Crystal record: Ca2IrPdZn (Imm2)

The starting structure is a calculated one from the Open Quantum Materials Database.

The geometry is from r2SCAN (VASP, 450 eV cutoff) under symmetry constraints. Single-point runs followed with the hybrid HSE06 (VASP). Values from PBEsol (VASP) and the machine-learned potential PET-MAD-S 1.6 follow a separate relaxation.

Computing times, on virtual CPUs of a shared Intel Xeon server
Method | k-points | One run
r2SCAN (VASP) | 10×10×10 | not given
r2SCAN (GPAW) | 10×10×10 | 5.9 min on 8 CPUs
PBEsol (VASP) | 10×10×10 | not given
r2SCAN-L (VASP) | 10×10×10 | not given
HSE06 (VASP) | 10×10×10 | not given
PET-MAD-S 1.6 | n/a | under 1 s on 1 CPU
One run is the wall time to compute the 5-atom cell from scratch, at fixed geometry with those k-points, plus any analysis of its bands, orbitals and charges, which differs between methods. HSE06 (VASP) takes its exact exchange from every second k-point along each axis.

HSE06 tends to make a metal's bands too wide and its moments too large, so a GGA is often nearer to measurement. The density of states is a broadened average over interpolated bands, and can be 20% or more from the value at the Fermi level itself.

Property | r2SCAN | HSE06 | PBEsol | PET-MAD-S 1.6
Formation energy (eV/atom) | −0.595 | n/a | −0.513 | −0.606
Volume per atom (Å³) | 20.67 | n/a | 20.15 | 20.55
Bulk modulus (GPa) | n/a | n/a | n/a | 77
Density of states at E_F (states/eV per atom) | 0.35 | 0.28 | 0.37 | n/a

It has no band gap in r2SCAN. It has none in HSE06 either.

At 0 K, PET-MAD-S 1.6 finds no imaginary vibration in a supercell of 40 atoms.

The crystal is orthorhombic (Imm2). Its primitive cell in POSCAR format:
Ca2IrPdZn
1.0
-2.0835 4.3382 2.8589
2.0835 -4.3382 2.8589
2.0835 4.3382 -2.8589
Ca Zn Pd Ir
2 1 1 1
Direct
0.7013 0.0004 0.7009
0.2995 0.0004 0.2991
0.983 0.483 0.5
0.2632 0.2632 0
0.737 0.737 0